Relaxed structures: MnCoSb6

In MnCoSb6, every Co atom was replaced by Ni or Rh. Each began in the structure of MnCoSb6, and the atoms and the lattice relaxed within its symmetry.

MnRhSb6 (C2/m), held on the lattice of MnCoSb6, spin-polarized, relaxed in PBEsol:
{"group": "C2/m", "cell": {"a": 12.797, "b": 9.089, "c": 9.088, "beta": 134.63}, "sites": [["Mn", "4e", 0.25, 0.25, 0], ["Rh", "4f", 0.25, 0.25, 0.5], ["Sb", "4i", 0.16, 0.5, 0.5064], ["Sb", "4i", 0.1638, 0.5, 0.8229], ["Sb", "8j", 0.0033, 0.1562, 0.6653], ["Sb", "8j", 0.1562, 0.3375, 0.1538]]}
